Relaxed structures: In2SbBi

In In2SbBi, every In atom was replaced by Al, Ga or Tl. Each began in the structure of In2SbBi, and the atoms and the lattice relaxed within its symmetry.

Ga2SbBi (P4mm), relaxed in PBE+D3(BJ) (VASP):
{"group": "P4mm", "cell": {"a": 4.606, "c": 4.693}, "sites": [["Bi", "1a", 0, 0, 0.6224], ["Ga", "2c", 0, 0.5, 0.0059], ["Sb", "1b", 0.5, 0.5, 0.3658]]}

Tl2SbBi (P4/mmm), relaxed in PBE+D3(BJ) (VASP):
{"group": "P4/mmm", "cell": {"a": 4.706, "c": 5.363}, "sites": [["Bi", "1b", 0, 0, 0.5], ["Sb", "1d", 0.5, 0.5, 0.5], ["Tl", "2f", 0, 0.5, 0]]}

Tl2SbBi (P4mm), held on the lattice of In2SbBi, relaxed in PBE+D3(BJ) (VASP):
{"group": "P4mm", "cell": {"a": 4.871, "c": 4.807}, "sites": [["Bi", "1a", 0, 0, 0.4998], ["Sb", "1b", 0.5, 0.5, 0.5002], ["Tl", "2c", 0, 0.5, 0]]}
